YCo4Ni2Ga6 (Immm)

The starting structure is that of YCo6Ga6 (Immm), with the Co on one of its sites replaced by Ni.

Method
VASP relaxed the atoms and the lattice in PBE, with PBE PAW potentials (Co, Ni_pv, Ga_d, Y_sv), a 520 eV cutoff, Gaussian smearing of 0.1 eV and 5×3×3 k-points along the computed cell's own vectors. The spins are collinear and spin–orbit coupling is left out, so no moment has an orbital part. An atom's moment is the part within a sphere round it, so the atoms' moments needn't add up to the cell's. In a test, a search of spin orders like the one below ended with antiparallel spins for three in four known antiferromagnets, and with parallel ones for seven in eight ferromagnets.

Computing times, on virtual CPUs of a shared Intel Xeon server
Method | k-points | Work | Runs | Total CPU time
PBE (VASP) | 5×3×3 | 1 cell of 26 atoms, relaxed | 7 | 16 h
A total includes any relaxation, mostly from another method's geometry, and further runs for band edges, spin states, other properties or references, whose cells and meshes can differ.

The PBE formation energy is against the pure elements, each relaxed by the same method, and has no fitted corrections. In a test on known compounds, such values lay typically 0.05 eV per atom from measured enthalpies, and over 0.18 in one case of ten. It doesn't show whether the crystal is stable against other compounds.

Results
Property | Method and value
Net spin moment of the 26-atom cell | PBE gives 0.00 μB
Formation energy | PBE gives −0.379 eV/atom
Volume | PBE gives 13.71 Å³ per atom

In PBE the state given has antiparallel spins that cancel, and no gap or one of under 0.1 eV. Its spins started with sizes of 2.5 μB on Co and 1.5 μB on Ni. The cell was doubled to hold this order. The crystal was first relaxed from a start with parallel spins, and two other patterns of signs were then tried at that geometry. The lower lay 1 meV per atom of Co or Ni below the first state, so it was relaxed in its turn and is the one given. The first had parallel spins, with a net moment of 1.80 μB for this cell. So small a difference leaves the true order open. The relaxation kept the symmetry of the atoms and their starting spins. Any distortions of under 0.02 Å were then averaged out.

Structure
The crystal is orthorhombic (Immm). Its 26-atom cell in JSON:
{"lattice_angstrom": [[5.0609, 0.0, 0.0], [0.0, -8.166, 0.0], [0.0, 0.0, -8.6239]], "species": ["Co", "Co", "Co", "Co", "Co", "Co", "Co", "Co", "Ni", "Ni", "Ni", "Ni", "Ga", "Ga", "Ga", "Ga", "Ga", "Ga", "Ga", "Ga", "Ga", "Ga", "Ga", "Ga", "Y", "Y"], "fractional": [[0.25, 0.75, 0.75], [0.25, 0.75, 0.25], [0.25, 0.25, 0.75], [0.75, 0.75, 0.75], [0.75, 0.25, 0.25], [0.75, 0.25, 0.75], [0.75, 0.75, 0.25], [0.25, 0.25, 0.25], [0.0, 0.7388, 0.5], [0.5, 0.7612, 0.0], [0.5, 0.2388, 0.0], [0.0, 0.2612, 0.5], [0.5, 0.0, 0.8113], [0.0, 0.5, 0.6887], [0.0, 0.6596, 0.0], [0.0, 0.3404, 0.0], [0.0, 0.0, 0.6579], [0.0, 0.0, 0.3421], [0.0, 0.5, 0.3113], [0.5, 0.0, 0.1887], [0.5, 0.1596, 0.5], [0.5, 0.8404, 0.5], [0.5, 0.5, 0.1579], [0.5, 0.5, 0.8421], [0.0, 0.0, 0.0], [0.5, 0.5, 0.5]]}

Spin moments in μB, in the same order of atoms:
PBE: 0.12 0.12 −0.12 0.12 −0.12 −0.12 0.12 −0.12 0.01 0.01 −0.01 −0.01 0.00 0.00 0.00 0.00 0.00 0.00 0.00 0.00 0.00 0.00 0.00 0.00 0.00 0.00